Computed properties of Sb3AsN4O4 (P1)

This crystal was derived from PNO (Cc) by replacing P by Sb, then replacing 25% of the Sb by As in an ordered pattern.

How was it computed?
The geometry is from r2SCAN (our DFT code, 500 eV cutoff). Values from the hybrid HSE06 (VASP) and PBEsol (our DFT code) follow a separate relaxation.

Computing times, on virtual CPUs of a shared AMD EPYC server
Method | k-points | One run
r2SCAN (our DFT code) | 5×5×4 | 2 min on 1 CPU
PBEsol (our DFT code) | 5×5×4 | 82 s on 1 CPU
r2SCAN+D4 (our DFT code) | 5×5×4 | 88 s on 1 CPU
HSE06 (VASP) | 3×3×2 | not given
One run is the wall time to compute the 12-atom cell from scratch, at fixed geometry with those k-points, plus any analysis of its bands, orbitals and charges, which differs between methods. Semilocal runs correct the energies, forces and stresses of HSE06 (VASP) for a coarse k-mesh, and a single run's time leaves them out.

Spin-orbit coupling is left out of the properties listed below, though the crystal holds Sb. The HSE06 k-mesh is coarse, which can put its gap about 0.05 eV off.

What does the calculation predict?
Property | r2SCAN | HSE06 | PBEsol
Band gap (eV) | 1.94 | 2.90 | 1.41
Formation energy (eV/atom) | −0.095 | −0.037 | −0.052
Volume per atom (Å³) | 18.71 | 19.17 | 18.72
Mean static permittivity | 7.4 | n/a | 8.2
Bulk modulus (GPa) | n/a | n/a | 24
Harmonic-mean electron mass (m_e) | 0.486 | 0.494 | 0.488

In r2SCAN the gap is indirect; the valence edge is mainly N p; the conduction edge is mainly N p and Sb s.

What is known of its stability?
At 0 K, r2SCAN finds no imaginary vibration at the zone centre.

Where are the atoms?
The crystal is triclinic (P1). Its primitive cell in fractional coordinates:
a, b, c = 5.395, 5.371, 7.781 Å; α, β, γ = 86.74°, 86.12°, 89.56°
N 0.6223 0.2908 0.8935
N 0.1032 0.7993 0.364
N 0.5499 0.8535 0.6331
N 0.0396 0.3336 0.1066
O 0.2214 0.3595 0.636
O 0.7198 0.8749 0.116
O 0.0853 0.9687 0.8824
O 0.604 0.4695 0.3661
As 0.8555 0.1366 0.0002
Sb 0.3533 0.6482 0.5007
Sb 0.394 0.1066 0.7686
Sb 0.8949 0.6019 0.2346